Computed properties of Au4Cu2Pd3Sb3 (P3m1)

Au4Cu2Pd3Sb3 was built from Au4Cu2Pd3Sn3 (P3m1; itself made from AuSn by substitution) by replacing Sn by Sb.

We optimised the atoms and lattice with plane-wave PBE, keeping the symmetry. For comparison we relaxed it with the machine-learned potential MACE-MPA-0 and r2SCAN.

Computing times, on virtual CPUs of a shared Intel Xeon (Granite Rapids) server
Method | k-points | One run
PBE | 10×10×2 | 4.7 min on 1 CPU
r2SCAN | 10×10×2 | 3 min on 2 CPUs
MACE-MPA-0 | n/a | under 1 s on 1 CPU
One run is the wall time to compute the 12-atom cell from scratch, at fixed geometry with those k-points, plus any analysis of its bands, orbitals and charges, which differs between methods.

An atom moved by 1.1 Å as the cell relaxed, so its bonds may not be those that it was built with. A machine-learned potential finds that this structure, once disturbed, distorts and gains at least 107 meV per atom. The density of states is a broadened average over interpolated bands, and can be 20% or more from the value at the Fermi level itself.

The crystal is trigonal (P3m1). Its primitive cell in POSCAR format:
Au4Cu2Pd3Sb3
1.0
4.2849 0 0
-2.1425 3.7109 0
0 0 15.888
Cu Pd Sb Au
2 3 3 4
Direct
0 0 0.5022
0 0 0.3463
0.6667 0.3333 0.288
0.3333 0.6667 0.1073
0.3333 0.6667 0.3926
0.6667 0.3333 0.4644
0.6667 0.3333 0.9447
0.3333 0.6667 0.7426
0 0 0.1918
0 0 0.0216
0 0 0.8397
0 0 0.6589

Property | Method and value
Formation energy (eV/atom) | PBE gives 0.078, MACE-MPA-0 gives 0.064, r2SCAN gives 0.092
Volume per atom (Å³) | PBE gives 21.05, MACE-MPA-0 gives 21.10, r2SCAN gives 20.38
Density of states within 0.4 eV of E_F (states/eV per atom) | PBE gives 0.50, r2SCAN gives 0.45

It has no band gap in PBE.

At 0 K, MACE-MPA-0 finds a vibration that is very soft or unstable. In PBE it is unstable against its elements.